NaTl2AlF6 (Fm-3m)

The starting structure is a calculated one from the Alexandria database (agm002148676).

Method
HSE06: hybrid DFT (our DFT code), gave the structure
r2SCAN: meta-GGA DFT (our DFT code), relaxed for itself
HSEsol+SOC: hybrid DFT (our DFT code), at the HSE06 geometry
PET-MAD-S 1.6: machine-learned potential, relaxed for itself

Computing times, on virtual CPUs of a shared AMD EPYC server
Method | k-points | One run
HSE06 (our DFT code) | 5×5×5 | 38 s on 2 CPUs
HSE06 (VASP) | 3×3×3 | not given
r2SCAN (our DFT code) | 5×5×5 | 20 s on 1 CPU
r2SCAN+rVV10 (our DFT code) | 5×5×5 | 11 s on 1 CPU
HSEsol+SOC (our DFT code) | 3×3×3 | 1.9 min on 2 CPUs
PET-MAD-S 1.6 | n/a | under 1 s on 1 CPU
One run is the wall time to compute the 10-atom cell from scratch, at fixed geometry with those k-points, plus any analysis of its bands, orbitals and charges, which differs between methods. Semilocal runs correct the energies, forces and stresses of HSE06 (VASP) and HSEsol+SOC (our DFT code) for a coarse k-mesh, and a single run's time leaves them out.

HSEsol is HSE06's screened hybrid on PBEsol in place of PBE.

Properties
Property | Method and value
Band gap (eV) | HSE06 gives 5.68, r2SCAN gives 4.91, HSEsol+SOC gives 5.35
Formation energy (eV/atom) | HSE06 gives −2.841, r2SCAN gives −2.986, PET-MAD-S 1.6 gives −3.018
Volume per atom (Å³) | HSE06 gives 14.90, r2SCAN gives 14.34, PET-MAD-S 1.6 gives 14.28
Bulk modulus (GPa) | PET-MAD-S 1.6 gives 52
Harmonic-mean electron mass (m_e) | r2SCAN gives 0.474, HSEsol+SOC gives 0.505
Harmonic-mean hole mass (m_e) | r2SCAN gives 1.12
Shear modulus (GPa) | PET-MAD-S 1.6 gives 22
Debye temperature from elasticity (K) | PET-MAD-S 1.6 gives 249
Highest TO phonon at Γ (cm⁻¹) | PET-MAD-S 1.6 gives 551

In HSE06 the gap is direct.

Stability
At 0 K, PBEsol in our DFT code finds no imaginary vibration at the zone centre.

Structure
{"space_group": "Fm-3m (No. 225)", "abc_angstrom": [8.416, 8.416, 8.416], "angles": [90, 90, 90], "sites": [["F", "24e", 0, 0, 0.2828], ["Na", "4a", 0, 0, 0], ["Al", "4b", 0, 0, 0.5], ["Tl", "8c", 0.25, 0.25, 0.25]]}

Na has 6 F at 2.38 Å; Al has 6 F at 1.83 Å.